Orthorhombic MgHgO2 from first principles

This crystal was modelled from MgZnO2 (Pmmn; itself made from MgO by substitution) by replacing Zn by Hg. Relaxed with PBEsol (Quantum ESPRESSO) in place of PBEsol (VASP), this cell has proportions that differ by 3%, so its geometry is uncertain.

VASP relaxed the cell in r2SCAN, with PBE PAW potentials (O, Mg, Hg), a 520 eV cutoff, Gaussian smearing of 0.02 eV. That geometry also served for the hybrid HSE06 (VASP). A copy was also relaxed with PBEsol (VASP) and the machine-learned potential PET-OMAD-S.

Computing times, on virtual CPUs of a shared Intel Xeon server
Method | k-points | One run
r2SCAN (VASP) | 8×6×4 | 5.5 min on 1 CPU
PBEsol (VASP) | 8×6×4 | 56 s on 1 CPU
r2SCAN+rVV10 (VASP) | 8×6×4 | 15 min on 1 CPU
HSEsol (VASP) | 5×3×2 | 8.7 min on 1 CPU
HSE06 (VASP) | 5×3×2 | 8.5 min on 1 CPU
PET-OMAD-S | n/a | under 1 s on 1 CPU
One run is the wall time to compute the 8-atom cell from scratch, at fixed geometry with those k-points, plus any analysis of its bands, orbitals and charges, which differs between methods.

Spin-orbit coupling is left out of the properties listed below, though the crystal holds Hg.

{"space_group": "Pmmn (No. 59, origin choice 1)", "abc_angstrom": [3.206, 4.174, 7.406], "angles": [90, 90, 90], "sites": [["O", "2b", 0.5, 0, 0.2003], ["O", "2b", 0, 0.5, 0.4137], ["Mg", "2a", 0, 0, 0.4038], ["Hg", "2a", 0, 0, 0.8504]]}

Mg has 6 O at 2.09 to 2.20 Å; Hg has 4 O at 2.12 to 2.53 Å.

At 0 K, PBEsol finds it unstable against strain.

Property | Method and value
Band gap (eV) | r2SCAN gives 0.00, HSE06 gives 0.67, PBEsol gives 0.00
Formation energy (eV/atom) | r2SCAN gives −1.561, PBEsol gives −1.455
Volume per atom (Å³) | r2SCAN gives 12.39, PBEsol gives 12.20, PET-OMAD-S gives 12.08
Highest TO phonon at Γ (cm⁻¹) | PBEsol gives 576, PET-OMAD-S gives 568

It has no band gap in r2SCAN. Local-orbital optB88-vdW in the program SIESTA has no result, as it relaxes the crystal to another structure. TASK in the program GPAW has no result, as it didn't converge within the allowed steps.